TaZrInGa (P4mm)

This crystal was derived from HfZrInAl (P4mm) by replacing Hf by Ta, then replacing Al by Ga.

How was it computed?
Our DFT code relaxed the cell in r2SCAN, with our DFT code's soft PAW datasets, plane waves to 500 eV, Gaussian smearing of 0.1 eV. A copy was also relaxed with the hybrid HSE06 (our DFT code) and PBEsol (our DFT code).

Computing times, on virtual CPUs of a shared AMD EPYC server
Method | k-points | One run
r2SCAN (our DFT code) | 12×12×4 | 45 s on 1 CPU
r2SCAN (VASP) | 12×12×4 | not given
PBEsol (our DFT code) | 12×12×4 | 29 s on 1 CPU
rMS-RPBEl (VASP) | 12×12×4 | not given
HSE06 (our DFT code) | 11×11×4 | 48 s on 4 CPUs
RPA@r2SCAN (VASP) | n/a | not given
One run is the wall time to compute the 4-atom cell from scratch, at fixed geometry with those k-points, plus any analysis of its bands, orbitals and charges, which differs between methods. The RPA's time for a cell covers about twenty starts of its program, on the primitive cell and several k-meshes, which count as one run.

HSE06 tends to make a metal's bands too wide and its moments too large, so a GGA is often nearer to measurement. The density of states is a broadened average over interpolated bands, and can be 20% or more from the value at the Fermi level itself.

Where are the atoms?
data_TaZrInGa
_symmetry_space_group_name_H-M 'P4mm'
_symmetry_Int_Tables_number 99
_cell_length_a 3.004
_cell_length_b 3.004
_cell_length_c 8.4
_cell_angle_alpha 90
_cell_angle_beta 90
_cell_angle_gamma 90
loop_
_atom_site_label
_atom_site_fract_x
_atom_site_fract_y
_atom_site_fract_z
Ga1 0.5 0.5 0.2211
Zr1 0 0 0.4534
In1 0.5 0.5 0.7377
Ta1 0 0 0.0017

What does the calculation predict?
Property | r2SCAN | HSE06 | PBEsol
Formation energy (eV/atom) | −0.252 | −0.258 | −0.229
Volume per atom (Å³) | 18.95 | 18.92 | 18.50
Bulk modulus (GPa) | n/a | 129 | 132
Density of states within 0.4 eV of E_F (states/eV per atom) | 0.44 | 0.37 | 0.50
Shear modulus (GPa) | n/a | 58 | 54
Debye temperature from elasticity (K) | n/a | 300 | 288

It has no band gap in r2SCAN, and the states at the Fermi level are mainly Zr d and Ta d. It has none in HSE06 either. The machine-learned potential PET-OMAD-S disagrees on the shear modulus, giving 36 GPa.

What is known of its stability?
At 0 K, PBEsol finds no imaginary vibration at the zone centre. The RPA's numerical error is about 5 meV per atom in a crystal with a clear gap and 15 in one without, or at times three times that, so it doesn't resolve smaller differences. In RPA@r2SCAN (VASP), at the r2SCAN geometry, this crystal's formation energy from the elements is −0.236 eV/atom.